Crystal record: SnBiPS6 (R3)

SnBiPS6 was built from SnP2S6 (R3) by replacing 50% of the P by Sb in an ordered pattern, then replacing Sb by Bi.

Method
The geometry is from r2SCAN+D3(BJ) (our DFT code, 500 eV cutoff) under symmetry constraints. Single-point runs followed with optB86b-vdW (VASP). Values from PBE+D3(BJ) (our DFT code) follow a separate relaxation.

Computing times, on virtual CPUs of a shared Intel Xeon (Granite Rapids) server
Method | k-points | One run
r2SCAN+D3(BJ) (our DFT code) | 6×6×6 | 2 min on 1 CPU
r2SCAN+D3(BJ) (VASP) | 6×6×6 | not given
PBE+D3(BJ) (our DFT code) | 6×6×6 | 76 s on 1 CPU
optB86b-vdW (VASP) | 6×6×6 | not given
r2SCAN+D3(BJ)-ATM (our DFT code) | 6×6×6 | 58 s on 1 CPU
One run is the wall time to compute the 9-atom cell from scratch, at fixed geometry with those k-points, plus any analysis of its bands, orbitals and charges, which differs between methods.

An atom moved by 2.0 Å as the cell relaxed, so its bonds may not be those that it was built with. Spin-orbit coupling is left out of the properties listed below, though the crystal holds Bi. The formation energy's elemental references include orthorhombic P and the S8 molecule.

Structure
data_SnBiPS6
_symmetry_space_group_name_H-M 'R3'
_symmetry_Int_Tables_number 146
_cell_length_a 6.256
_cell_length_b 6.256
_cell_length_c 17.42
_cell_angle_alpha 90
_cell_angle_beta 90
_cell_angle_gamma 120
loop_
_atom_site_label
_atom_site_fract_x
_atom_site_fract_y
_atom_site_fract_z
Bi1 0 0 0.8417
P1 0 0 0.6424
S1 0.3584 0.0547 0.0532
S2 0.2584 0.35 0.232
Sn1 0 0 0.3265

Properties
Method | Band gap (eV) | Formation energy (eV/atom) | Volume per atom (Å³)
r2SCAN+D3(BJ) | 0.83 | −0.293 | 21.87
PBE+D3(BJ) | 0.40 | −0.292 | 21.33
optB86b-vdW | 0.59 | n/a | n/a

In r2SCAN+D3(BJ) the gap is indirect; the valence edge is mainly S p.